Relaxed structures: MgZn5S3Te3

One point defect at a time was put into MgZn5S3Te3: Zn vacancy (site 1 of 5); Te vacancy (site 2 of 3); Te vacancy (site 3 of 3). The perfect cell has 36 atoms. Its lattice was held, and the atoms relaxed.

MgZn5S3Te3 (P3m1), relaxed in r2SCAN+D3(BJ)-ATM:
{"group": "P3m1", "cell": {"a": 4.073, "c": 20.253}, "sites": [["Mg", "1b", "1/3", "2/3", 0.0114], ["S", "1b", "1/3", "2/3", 0.1317], ["S", "1b", "1/3", "2/3", 0.4598], ["S", "1b", "1/3", "2/3", 0.7876], ["Te", "1c", "2/3", "1/3", 0.294], ["Te", "1c", "2/3", "1/3", 0.6218], ["Te", "1c", "2/3", "1/3", 0.9491], ["Zn", "1b", "1/3", "2/3", 0.3455], ["Zn", "1b", "1/3", "2/3", 0.6733], ["Zn", "1c", "2/3", "1/3", 0.1643], ["Zn", "1c", "2/3", "1/3", 0.4919], ["Zn", "1c", "2/3", "1/3", 0.8196]]}

A neutral Zn vacancy (site 1 of 5) in MgZn5S3Te3 (P3m1), 36-atom cell, spin-polarized, relaxed in r2SCAN:
{"group": "P31m", "cell": {"a": 7.089, "c": 20.337}, "sites": [["Mg", "3c", 0, 0.664, 0.981], ["S", "3c", 0, 0.6359, 0.8667], ["S", "3c", 0, 0.6671, 0.2125], ["S", "3c", 0, 0.6683, 0.5393], ["Te", "1a", 0, 0, 0.0496], ["Te", "1a", 0, 0, 0.378], ["Te", "1a", 0, 0, 0.7172], ["Te", "2b", "1/3", "2/3", 0.0521], ["Te", "2b", "1/3", "2/3", 0.3789], ["Te", "2b", "1/3", "2/3", 0.7052], ["Zn", "1a", 0, 0, 0.1793], ["Zn", "1a", 0, 0, 0.5092], ["Zn", "2b", "1/3", "2/3", 0.1805], ["Zn", "2b", "1/3", "2/3", 0.5108], ["Zn", "2b", "1/3", "2/3", 0.8427], ["Zn", "3c", 0, 0.6662, 0.3262], ["Zn", "3c", 0, 0.6811, 0.6546]]}

A neutral Zn vacancy (site 1 of 5) in MgZn5S3Te3 (P3m1), 36-atom cell, spin-polarized, relaxed in PBEsol:
{"group": "P31m", "cell": {"a": 7.032, "c": 20.227}, "sites": [["Mg", "3c", 0, 0.6643, 0.9794], ["S", "3c", 0, 0.6423, 0.8642], ["S", "3c", 0, 0.667, 0.2126], ["S", "3c", 0, 0.6686, 0.5397], ["Te", "1a", 0, 0, 0.0504], ["Te", "1a", 0, 0, 0.3786], ["Te", "1a", 0, 0, 0.7196], ["Te", "2b", "1/3", "2/3", 0.0524], ["Te", "2b", "1/3", "2/3", 0.3796], ["Te", "2b", "1/3", "2/3", 0.7054], ["Zn", "1a", 0, 0, 0.1801], ["Zn", "1a", 0, 0, 0.5097], ["Zn", "2b", "1/3", "2/3", 0.1811], ["Zn", "2b", "1/3", "2/3", 0.5116], ["Zn", "2b", "1/3", "2/3", 0.8421], ["Zn", "3c", 0, 0.6661, 0.3265], ["Zn", "3c", 0, 0.6831, 0.655]]}

A neutral Zn vacancy (site 1 of 5) in MgZn5S3Te3 (P3m1), 36-atom cell, spin-polarized, relaxed in r2SCAN+D3(BJ)-ATM:
{"group": "P31m", "cell": {"a": 7.055, "c": 20.253}, "sites": [["Mg", "3c", 0, 0.6647, 0.9804], ["S", "3c", 0, 0.6399, 0.8658], ["S", "3c", 0, 0.667, 0.2124], ["S", "3c", 0, 0.6686, 0.5396], ["Te", "1a", 0, 0, 0.0497], ["Te", "1a", 0, 0, 0.3782], ["Te", "1a", 0, 0, 0.719], ["Te", "2b", "1/3", "2/3", 0.0518], ["Te", "2b", "1/3", "2/3", 0.3792], ["Te", "2b", "1/3", "2/3", 0.7053], ["Zn", "1a", 0, 0, 0.1794], ["Zn", "1a", 0, 0, 0.5094], ["Zn", "2b", "1/3", "2/3", 0.1804], ["Zn", "2b", "1/3", "2/3", 0.5112], ["Zn", "2b", "1/3", "2/3", 0.8424], ["Zn", "3c", 0, 0.6661, 0.3262], ["Zn", "3c", 0, 0.6826, 0.655]]}

A neutral Te vacancy (site 2 of 3) in MgZn5S3Te3 (P3m1), 36-atom cell, relaxed in r2SCAN:
{"group": "P31m", "cell": {"a": 7.089, "c": 20.337}, "sites": [["Mg", "3c", 0, 0.6587, 0.9901], ["S", "3c", 0, 0.6649, 0.8681], ["S", "3c", 0, 0.6695, 0.5369], ["S", "3c", 0, 0.6767, 0.2156], ["Te", "1a", 0, 0, 0.0459], ["Te", "1a", 0, 0, 0.7048], ["Te", "2b", "1/3", "2/3", 0.0551], ["Te", "2b", "1/3", "2/3", 0.3706], ["Te", "2b", "1/3", "2/3", 0.7038], ["Zn", "1a", 0, 0, 0.1754], ["Zn", "1a", 0, 0, 0.5278], ["Zn", "1a", 0, 0, 0.8372], ["Zn", "2b", "1/3", "2/3", 0.1872], ["Zn", "2b", "1/3", "2/3", 0.4978], ["Zn", "2b", "1/3", "2/3", 0.8348], ["Zn", "3c", 0, 0.666, 0.6524], ["Zn", "3c", 0, 0.7593, 0.3307]]}

A neutral Te vacancy (site 2 of 3) in MgZn5S3Te3 (P3m1), 36-atom cell, relaxed in PBEsol:
{"group": "P31m", "cell": {"a": 7.032, "c": 20.227}, "sites": [["Mg", "3c", 0, 0.657, 0.9894], ["S", "3c", 0, 0.6648, 0.867], ["S", "3c", 0, 0.6681, 0.5361], ["S", "3c", 0, 0.6771, 0.2165], ["Te", "1a", 0, 0, 0.0467], ["Te", "1a", 0, 0, 0.7042], ["Te", "2b", "1/3", "2/3", 0.0572], ["Te", "2b", "1/3", "2/3", 0.3699], ["Te", "2b", "1/3", "2/3", 0.7033], ["Zn", "1a", 0, 0, 0.1762], ["Zn", "1a", 0, 0, 0.528], ["Zn", "1a", 0, 0, 0.8366], ["Zn", "2b", "1/3", "2/3", 0.1894], ["Zn", "2b", "1/3", "2/3", 0.4977], ["Zn", "2b", "1/3", "2/3", 0.8341], ["Zn", "3c", 0, 0.6659, 0.6514], ["Zn", "3c", 0, 0.7611, 0.3318]]}

A neutral Te vacancy (site 2 of 3) in MgZn5S3Te3 (P3m1), 36-atom cell, relaxed in r2SCAN+D3(BJ)-ATM:
{"group": "P31m", "cell": {"a": 7.055, "c": 20.253}, "sites": [["Mg", "3c", 0, 0.6578, 0.99], ["S", "3c", 0, 0.6648, 0.868], ["S", "3c", 0, 0.6692, 0.5364], ["S", "3c", 0, 0.677, 0.2159], ["Te", "1a", 0, 0, 0.0457], ["Te", "1a", 0, 0, 0.7049], ["Te", "2b", "1/3", "2/3", 0.0557], ["Te", "2b", "1/3", "2/3", 0.3704], ["Te", "2b", "1/3", "2/3", 0.7037], ["Zn", "1a", 0, 0, 0.1753], ["Zn", "1a", 0, 0, 0.5265], ["Zn", "1a", 0, 0, 0.8374], ["Zn", "2b", "1/3", "2/3", 0.1879], ["Zn", "2b", "1/3", "2/3", 0.4978], ["Zn", "2b", "1/3", "2/3", 0.8347], ["Zn", "3c", 0, 0.6663, 0.6521], ["Zn", "3c", 0, 0.7607, 0.3313]]}

A neutral Te vacancy (site 3 of 3) in MgZn5S3Te3 (P3m1), 36-atom cell, relaxed in r2SCAN:
{"group": "P31m", "cell": {"a": 7.089, "c": 20.337}, "sites": [["Mg", "3c", 0, 0.7395, 0.9933], ["S", "3c", 0, 0.6662, 0.5398], ["S", "3c", 0, 0.6687, 0.2084], ["S", "3c", 0, 0.669, 0.8717], ["Te", "1a", 0, 0, 0.3759], ["Te", "1a", 0, 0, 0.7058], ["Te", "2b", "1/3", "2/3", 0.0426], ["Te", "2b", "1/3", "2/3", 0.3761], ["Te", "2b", "1/3", "2/3", 0.7079], ["Zn", "1a", 0, 0, 0.199], ["Zn", "1a", 0, 0, 0.509], ["Zn", "1a", 0, 0, 0.837], ["Zn", "2b", "1/3", "2/3", 0.1701], ["Zn", "2b", "1/3", "2/3", 0.5081], ["Zn", "2b", "1/3", "2/3", 0.8406], ["Zn", "3c", 0, 0.6651, 0.3244], ["Zn", "3c", 0, 0.6651, 0.656]]}

A neutral Te vacancy (site 3 of 3) in MgZn5S3Te3 (P3m1), 36-atom cell, relaxed in PBEsol:
{"group": "P31m", "cell": {"a": 7.032, "c": 20.227}, "sites": [["Mg", "3c", 0, 0.7412, 0.9932], ["S", "3c", 0, 0.6663, 0.5397], ["S", "3c", 0, 0.6675, 0.2083], ["S", "3c", 0, 0.6686, 0.8712], ["Te", "1a", 0, 0, 0.3759], ["Te", "1a", 0, 0, 0.706], ["Te", "2b", "1/3", "2/3", 0.0428], ["Te", "2b", "1/3", "2/3", 0.3764], ["Te", "2b", "1/3", "2/3", 0.708], ["Zn", "1a", 0, 0, 0.2001], ["Zn", "1a", 0, 0, 0.509], ["Zn", "1a", 0, 0, 0.8371], ["Zn", "2b", "1/3", "2/3", 0.1705], ["Zn", "2b", "1/3", "2/3", 0.5082], ["Zn", "2b", "1/3", "2/3", 0.8404], ["Zn", "3c", 0, 0.6649, 0.3242], ["Zn", "3c", 0, 0.6652, 0.6557]]}

A neutral Te vacancy (site 3 of 3) in MgZn5S3Te3 (P3m1), 36-atom cell, relaxed in r2SCAN+D3(BJ)-ATM:
{"group": "P31m", "cell": {"a": 7.055, "c": 20.253}, "sites": [["Mg", "3c", 0, 0.7404, 0.9938], ["S", "3c", 0, 0.6661, 0.5398], ["S", "3c", 0, 0.6685, 0.2079], ["S", "3c", 0, 0.6692, 0.8721], ["Te", "1a", 0, 0, 0.376], ["Te", "1a", 0, 0, 0.7059], ["Te", "2b", "1/3", "2/3", 0.0424], ["Te", "2b", "1/3", "2/3", 0.376], ["Te", "2b", "1/3", "2/3", 0.7084], ["Zn", "1a", 0, 0, 0.1973], ["Zn", "1a", 0, 0, 0.5091], ["Zn", "1a", 0, 0, 0.8371], ["Zn", "2b", "1/3", "2/3", 0.1701], ["Zn", "2b", "1/3", "2/3", 0.5081], ["Zn", "2b", "1/3", "2/3", 0.8411], ["Zn", "3c", 0, 0.6648, 0.656], ["Zn", "3c", 0, 0.6654, 0.3241]]}
